Relaxed structures: Rh2PdSn

Films of Rh2PdSn with (100) faces were cut to different thicknesses. Each has the bulk's composition, and bare surfaces. Indices refer to the conventional cell of the ordered crystal (I4/mmm). On the tetragonal axes of the simpler crystal in which Pd and Sn aren't told apart, (100) is of the type {110}. The in-plane lattice was held at the bulk's, and all atoms relaxed.

Rh2PdSn (I4/mmm), relaxed in PBEsol (VASP):
{"group": "I4/mmm", "cell": {"a": 4.071, "c": 7.315}, "sites": [["Pd", "2a", 0, 0, 0], ["Rh", "4d", 0, 0.5, 0.25], ["Sn", "2b", 0, 0, 0.5]]}

The (100) surface of Rh2PdSn (I4/mmm), 4.1 Å film, relaxed in r2SCAN (VASP):
8
Lattice="7.3237 0 0 0 4.1109 0 0 0 15.0374" pbc="T T F"
Sn 0 2.055 6.429
Pd 3.662 2.055 6.462
Rh 1.809 0 6.624
Rh 5.515 0 6.624
Rh 1.853 2.055 8.413
Rh 5.471 2.055 8.413
Pd 0 0 8.575
Sn 3.662 0 8.609

The (100) surface of Rh2PdSn (I4/mmm), 4.1 Å film, relaxed in PBEsol (VASP):
8
Lattice="7.315 0 0 0 4.0715 0 0 0 15.0374" pbc="T T F"
Sn 0 2.036 6.408
Pd 3.658 2.036 6.499
Rh 1.831 0 6.635
Rh 5.484 0 6.635
Rh 1.827 2.036 8.403
Rh 5.488 2.036 8.403
Pd 0 0 8.539
Sn 3.658 0 8.629

The (100) surface of Rh2PdSn (I4/mmm), 6.1 Å film, relaxed in r2SCAN (VASP):
12
Lattice="7.3237 0 0 0 4.1109 0 0 0 17.0749" pbc="T T F"
Sn 0 2.055 6.37
Rh 1.798 0 6.621
Rh 5.525 0 6.621
Pd 3.662 2.055 6.556
Pd 0 0 8.537
Sn 3.662 0 8.537
Rh 1.727 2.055 8.537
Rh 5.597 2.055 8.537
Rh 1.798 0 10.454
Rh 5.525 0 10.454
Pd 3.662 2.055 10.519
Sn 0 2.055 10.705

The (100) surface of Rh2PdSn (I4/mmm), 6.1 Å film, relaxed in PBEsol (VASP):
12
Lattice="7.315 0 0 0 4.0715 0 0 0 17.0749" pbc="T T F"
Sn 0 2.036 6.372
Rh 1.805 0 6.642
Rh 5.51 0 6.642
Pd 3.658 2.036 6.594
Pd 0 0 8.537
Sn 3.658 0 8.537
Rh 1.709 2.036 8.537
Rh 5.606 2.036 8.537
Rh 1.805 0 10.433
Rh 5.51 0 10.433
Pd 3.658 2.036 10.481
Sn 0 2.036 10.702

The (100) surface of Rh2PdSn (I4/mmm), 8.1 Å film, relaxed in r2SCAN (VASP):
16
Lattice="7.3237 0 0 0 4.1109 0 0 0 19.1123" pbc="T T F"
Sn 0 2.055 6.388
Pd 3.662 2.055 6.517
Rh 1.763 0 6.609
Rh 5.561 0 6.609
Sn 3.662 0 8.484
Pd 0 0 8.577
Rh 1.776 2.055 8.555
Rh 5.547 2.055 8.555
Pd 3.662 2.055 10.535
Rh 1.885 0 10.557
Rh 5.438 0 10.557
Sn 0 2.055 10.628
Rh 1.899 2.055 12.503
Rh 5.424 2.055 12.503
Pd 0 0 12.595
Sn 3.662 0 12.724

The (100) surface of Rh2PdSn (I4/mmm), 8.1 Å film, relaxed in PBEsol (VASP):
16
Lattice="7.315 0 0 0 4.0715 0 0 0 19.1123" pbc="T T F"
Sn 0 2.036 6.401
Rh 1.769 0 6.641
Rh 5.546 0 6.641
Pd 3.658 2.036 6.557
Sn 3.658 0 8.503
Pd 0 0 8.587
Rh 1.769 2.036 8.56
Rh 5.546 2.036 8.56
Pd 3.658 2.036 10.525
Rh 1.889 0 10.552
Rh 5.426 0 10.552
Sn 0 2.036 10.61
Rh 1.888 2.036 12.471
Rh 5.427 2.036 12.471
Pd 0 0 12.555
Sn 3.658 0 12.711
